Crystal record: Li2AgSb (Cmcm)

The starting structure is that of Na2AgSb (Cmcm), with Na replaced by Li.

We optimised the atoms and lattice with plane-wave PBE in VASP, keeping the symmetry. We then ran the hybrid HSE06@PBE (GPAW) and SCAN (VASP) on the result. For comparison we relaxed it with the machine-learned potential PET-OMat-S.

Computing times, on virtual CPUs of a shared server
Method | k-points | One run
PBE (VASP) | 5×5×4 | not given
SCAN (VASP) | 5×5×4 | not given
HSE06@PBE (GPAW) | 3×3×3 | 1.8 min on 2 CPUs
PET-OMat-S | n/a | under 1 s on 1 CPU
One run is the wall time to compute the 8-atom cell from scratch, at fixed geometry with those k-points, plus any analysis of its bands, orbitals and charges, which differs between methods.

Orthorhombic, Cmcm (No. 63), with a = 8.091 Å, b = 7.385 Å, c = 5.545 Å
Li 8g (0.320, 0.338, 1/4)
Ag 4b (0, 1/2, 0)
Sb 4c (0, 0.181, 1/4)

Property | Method and value
Band gap (eV) | PBE gives 0.20, HSE06@PBE gives 0.58, SCAN gives 0.35
Formation energy (eV/atom) | PBE gives −0.424, PET-OMat-S gives −0.418
Volume per atom (Å³) | PBE gives 20.71, PET-OMat-S gives 20.77
Bulk modulus (GPa) | PBE gives 32, PET-OMat-S gives 30
Harmonic-mean electron mass (m_e) | SCAN gives 0.279
Shear modulus (GPa) | PBE gives 19, PET-OMat-S gives 16
Highest TO phonon at Γ (cm⁻¹) | PBE gives 355, PET-OMat-S gives 350

The PBE gap is so narrow that the bands may be crossed or inverted.

At 0 K, PBE finds no imaginary vibration at the zone centre.